Computed properties of KAgPbSe2 (P2/c)

This crystal was modelled from NaAuPbSe2 (P2/c) by replacing Au by Ag, then replacing Na by K.

The geometry is from r2SCAN (VASP, 520 eV cutoff) under symmetry constraints. Single-point runs followed with Hartree-Fock (VASP) and LDA (VASP). Values from PBEsol (GPAW) follow a separate relaxation.

Computing times, on virtual CPUs of a shared Intel Xeon server
Method | k-points | One run
r2SCAN (VASP) | 4×6×4 | not given
r2SCAN (GPAW) | 4×6×4 | 6.5 min on 8 CPUs
PBEsol (GPAW) | 4×6×4 | 4.5 min on 4 CPUs
LDA (VASP) | 4×6×4 | not given
Hartree-Fock (VASP) | 2×3×2 | not given
One run is the wall time to compute the 10-atom cell from scratch, at fixed geometry with those k-points, plus any analysis of its bands, orbitals and charges, which differs between methods.

Spin-orbit coupling is left out of the properties listed below, though the crystal holds Pb. Hartree-Fock is exact exchange with no correlation, and so no screening. Hartree-Fock typically makes a semiconductor's gap 5.9 eV too wide.

The crystal is monoclinic (P2/c). Its primitive cell in POSCAR format:
KAgPbSe2
1.0
7.3961 0 -0.0667
0 5.5473 0
-1.6522 0 8.0192
K Se Ag Pb
2 4 2 2
Direct
0 0.4859 0.75
0 0.5141 0.25
0.2891 0.2304 0.5455
0.7109 0.7696 0.4545
0.7109 0.2304 0.9545
0.2891 0.7696 0.0455
0 0 0.5
0 0 0
0.5 0.8712 0.75
0.5 0.1288 0.25

Pb has 4 Se at 2.85 to 3.19 Å.

Property | Method and value
Band gap (eV) | r2SCAN gives 1.82, PBEsol gives 1.32, Hartree-Fock gives 7.18, LDA gives 1.43
Formation energy (eV/atom) | r2SCAN gives −0.662, PBEsol gives −0.489
Volume per atom (Å³) | r2SCAN gives 32.84, PBEsol gives 31.29
Harmonic-mean electron mass (m_e) | r2SCAN gives 0.560, PBEsol gives 0.513
Harmonic-mean hole mass (m_e) | r2SCAN gives 0.80, PBEsol gives 0.76

In r2SCAN the gap is indirect; the valence edge is mainly Se p; the conduction edge is mainly Pb p and Se p. The hybrid HSE06 in the program VASP has no result, as it relaxes the crystal to another structure. The machine-learned potential PET-OMat-S has no result, as it relaxes the crystal to another structure.